Relaxed structures: Cd3Zn3S4Se2

One point defect at a time was put into Cd3Zn3S4Se2: S vacancy (site 2 of 2); Zn vacancy (next to 4 S); Cd-on-Zn antisite (next to 2 S and 2 Se). The perfect cell has 24 atoms. Its lattice was held, and the atoms relaxed.

Cd3Zn3S4Se2 (P-4m2), relaxed in BLYP+D3(BJ) (SIESTA):
{"group": "P-4m2", "cell": {"a": 4.001, "c": 17.305}, "sites": [["Cd", "1c", 0.5, 0.5, 0.5], ["Cd", "2f", 0.5, 0.5, 0.1608], ["S", "2g", 0, 0.5, 0.5892], ["S", "2g", 0, 0.5, 0.9282], ["Se", "2g", 0, 0.5, 0.2583], ["Zn", "1a", 0, 0, 0], ["Zn", "2e", 0, 0, 0.3392]]}

A neutral S vacancy (site 2 of 2) in Cd3Zn3S4Se2 (P-4m2), 24-atom cell, relaxed in r2SCAN (our DFT code):
23
Lattice="-4.0199 4.0199 0 -4.0199 -4.0199 0 4.0199 0 17.3638" pbc="T T T"
Zn -4.023 -0.03 0.016
Zn -4.023 4.002 0.027
S -4.023 1.963 1.328
S -4.023 -2.042 1.353
Cd -1.99 -2.133 2.909
Cd -2.036 1.887 2.909
Se -6.15 -0.14 4.681
Se -1.897 -0.14 4.681
Zn -4.023 -0.712 5.595
Zn -0.003 -0.309 6.504
S -4.023 -2.099 7.355
Cd -1.555 -1.777 8.449
Cd -2.471 2.243 8.449
S -2.046 0.223 10.047
S 2.039 0.223 10.047
Zn -0.003 0.245 11.297
Zn -4.023 0.119 11.35
Se -0.003 -1.838 12.748
Se -0.003 2.159 12.832
Cd -1.98 -1.986 14.497
Cd -2.046 2.034 14.497
S -2.017 0.017 16.113
S 2.01 0.017 16.113

A neutral S vacancy (site 2 of 2) in Cd3Zn3S4Se2 (P-4m2), 24-atom cell, relaxed in PBEsol (our DFT code):
23
Lattice="-3.9954 3.9954 0 -3.9954 -3.9954 0 3.9954 0 17.1878" pbc="T T T"
Zn -3.999 -0.03 0.018
Zn -3.999 3.974 0.032
S -3.999 -2.029 1.342
S -3.999 1.95 1.321
Cd -1.982 -2.11 2.885
Cd -2.02 1.885 2.885
Se -6.125 -0.132 4.639
Se -1.873 -0.132 4.639
Zn -3.999 -0.705 5.537
Zn -0.003 -0.316 6.447
S -3.999 -2.093 7.292
Cd -1.547 -1.768 8.358
Cd -2.455 2.227 8.358
S -2.034 0.221 9.933
S 2.028 0.221 9.933
Zn -3.999 0.112 11.23
Zn -0.003 0.237 11.172
Se -0.003 -1.831 12.614
Se -0.003 2.14 12.702
Cd -1.967 -1.971 14.353
Cd -2.035 2.025 14.353
S -2.005 0.019 15.946
S 1.998 0.019 15.946

A neutral S vacancy (site 2 of 2) in Cd3Zn3S4Se2 (P-4m2), 24-atom cell, relaxed in BLYP+D3(BJ) (SIESTA):
23
Lattice="-4.0006 4.0006 0 -4.0006 -4.0006 0 4.0006 0 17.3052" pbc="T T T"
Zn -4.004 -0.015 0.026
Zn -0.003 -0.012 0.04
S -4.004 1.973 1.346
S -4.004 -2.012 1.362
Cd -1.988 -2.027 2.93
Cd -2.02 1.974 2.93
Se -6.132 -0.048 4.726
Se -1.876 -0.048 4.726
Zn -4.004 -0.644 5.684
Zn -0.003 -0.376 6.503
S -4.004 -2.121 7.392
Cd -1.503 -1.848 8.355
Cd -2.504 2.153 8.355
S -2.039 0.159 9.96
S 2.032 0.159 9.96
Zn -0.003 0.258 11.189
Zn -4.004 0.07 11.276
Se -0.003 -1.836 12.643
Se -0.003 2.126 12.784
Cd -1.947 -1.995 14.435
Cd -2.06 2.006 14.435
S -2.008 0.009 16.061
S 2.001 0.009 16.061

A neutral Zn vacancy (next to 4 S) in Cd3Zn3S4Se2 (P-4m2), 24-atom cell, spin-polarized, relaxed in r2SCAN (our DFT code):
{"group": "I-42m", "cell": {"a": 5.685, "c": 34.728}, "sites": [["Cd", "4d", 0, 0.5, 0.25], ["Cd", "8h", 0, 0.5, 0.0785], ["S", "8i", 0.2409, 0.2409, 0.5362], ["S", "8i", 0.2496, 0.2496, 0.7053], ["Se", "8i", 0.2493, 0.2493, 0.8714], ["Zn", "2b", 0, 0, 0.5], ["Zn", "4e", 0, 0, 0.169], ["Zn", "4e", 0, 0, 0.3314]]}

A neutral Zn vacancy (next to 4 S) in Cd3Zn3S4Se2 (P-4m2), 24-atom cell, spin-polarized, relaxed in PBEsol (our DFT code) (doubtful):
{"group": "I-42m", "cell": {"a": 5.65, "c": 34.376}, "sites": [["Cd", "4d", 0, 0.5, 0.25], ["Cd", "8h", 0, 0.5, 0.0773], ["S", "8i", 0.2461, 0.2461, 0.5351], ["S", "8i", 0.2497, 0.2497, 0.7052], ["Se", "8i", 0.2496, 0.2496, 0.8722], ["Zn", "2b", 0, 0, 0.5], ["Zn", "4e", 0, 0, 0.1686], ["Zn", "4e", 0, 0, 0.3316]]}

A neutral Zn vacancy (next to 4 S) in Cd3Zn3S4Se2 (P-4m2), 24-atom cell, spin-polarized, relaxed in BLYP+D3(BJ) (SIESTA) (doubtful):
{"group": "I-42m", "cell": {"a": 5.658, "c": 34.61}, "sites": [["Cd", "4d", 0, 0.5, 0.25], ["Cd", "8h", 0, 0.5, 0.0749], ["S", "8i", 0.238, 0.238, 0.531], ["S", "8i", 0.2491, 0.2491, 0.7044], ["Se", "8i", 0.2483, 0.2483, 0.8738], ["Zn", "2a", 0, 0, 0], ["Zn", "4e", 0, 0, 0.168], ["Zn", "4e", 0, 0, 0.333]]}

A neutral Cd-on-Zn antisite (next to 2 S and 2 Se) in Cd3Zn3S4Se2 (P-4m2), 24-atom cell, relaxed in r2SCAN (our DFT code):
24
Lattice="-4.0199 4.0199 0 -4.0199 -4.0199 0 4.0199 0 17.3638" pbc="T T T"
S -4.02 -2.02 1.185
S -4.02 2.02 1.185
Cd -2.01 -2.01 2.71
Cd -2.01 2.01 2.71
Se -5.915 0 4.37
Se -2.125 0 4.37
Zn -4.02 0 5.897
Cd 0 0 5.867
S -4.02 -1.897 7.248
S -4.02 1.897 7.248
Cd -2.01 -2.01 8.767
Cd -2.01 2.01 8.767
S -1.997 0 10.291
S 1.997 0 10.291
Zn -4.02 0 11.511
Zn 0 0 11.538
Se 0 -2.017 12.903
Se 0 2.017 12.903
Cd -2.01 -2.01 14.57
Cd -2.01 2.01 14.57
S -2.005 0 16.093
S 2.005 0 16.093
Zn -4.02 0 17.311
Zn 0 0 17.331

A neutral Cd-on-Zn antisite (next to 2 S and 2 Se) in Cd3Zn3S4Se2 (P-4m2), 24-atom cell, relaxed in PBEsol (our DFT code):
24
Lattice="-3.9954 3.9954 0 -3.9954 -3.9954 0 3.9954 0 17.1878" pbc="T T T"
S -3.995 -2.008 1.177
S -3.995 2.008 1.177
Cd -1.998 -1.998 2.681
Cd -1.998 1.998 2.681
Se -5.879 0 4.325
Se -2.112 0 4.325
Zn -3.995 0 5.844
Cd 0 0 5.806
S -3.995 -1.891 7.176
S -3.995 1.891 7.176
Cd -1.998 -1.998 8.676
Cd -1.998 1.998 8.676
S -1.985 0 10.182
S 1.985 0 10.182
Zn -3.995 0 11.39
Zn 0 0 11.418
Se 0 -2.005 12.775
Se 0 2.005 12.775
Cd -1.998 -1.998 14.425
Cd -1.998 1.998 14.425
S -1.992 0 15.928
S 1.992 0 15.928
Zn -3.995 0 17.136
Zn 0 0 17.157

A neutral Cd-on-Zn antisite (next to 2 S and 2 Se) in Cd3Zn3S4Se2 (P-4m2), 24-atom cell, relaxed in BLYP+D3(BJ) (SIESTA):
24
Lattice="-4.0006 4.0006 0 -4.0006 -4.0006 0 4.0006 0 17.3052" pbc="T T T"
S -4.001 -2.013 1.175
S -4.001 2.013 1.175
Cd -2 -2 2.693
Cd -2 2 2.693
Se -5.872 0 4.353
Se -2.129 0 4.353
Cd 0 0 5.826
Zn -4.001 0 5.907
S -4.001 -1.9 7.225
S -4.001 1.9 7.225
Cd -2 -2 8.741
Cd -2 2 8.741
S -1.985 0 10.263
S 1.985 0 10.263
Zn -4.001 0 11.455
Zn 0 0 11.502
Se 0 -2.013 12.859
Se 0 2.013 12.859
Cd -2 -2 14.525
Cd -2 2 14.525
S -1.992 0 16.042
S 1.992 0 16.042
Zn -4.001 0 17.242
Zn 0 0 17.28
